Relaxed structures: Ti2VPtSi4

In Ti2VPtSi4 at 4 GPa, every Si atom was replaced by Al or Ge. Each began in the structure of Ti2VPtSi4, and the atoms and the lattice relaxed at 4 GPa within its symmetry.

Ti2VPtAl4 (Pmmm), at 4 GPa, spin-polarized, relaxed in PBEsol:
{"group": "Pmmm", "cell": {"a": 3.983, "b": 3.985, "c": 7.328}, "sites": [["Al", "2q", 0, 0, 0.247], ["Al", "2t", 0.5, 0.5, 0.2471], ["Pt", "1e", 0, 0.5, 0], ["Ti", "1b", 0.5, 0, 0], ["Ti", "1g", 0, 0.5, 0.5], ["V", "1d", 0.5, 0, 0.5]]}

Ti2VPtGe4 (Pm), at 4 GPa, relaxed in PBEsol:
{"group": "Pm", "cell": {"a": 4.77, "b": 3.698, "c": 6.903, "beta": 98.98}, "sites": [["Ge", "1a", 0.1917, 0, 0.5265], ["Ge", "1a", 0.2584, 0, 0.0294], ["Ge", "1b", 0.7335, 0.5, 0.9763], ["Ge", "1b", 0.8049, 0.5, 0.4687], ["Pt", "1b", 0.203, 0.5, 0.7806], ["Ti", "1a", 0.691, 0, 0.7109], ["Ti", "1b", 0.307, 0.5, 0.2864], ["V", "1a", 0.8105, 0, 0.2212]]}
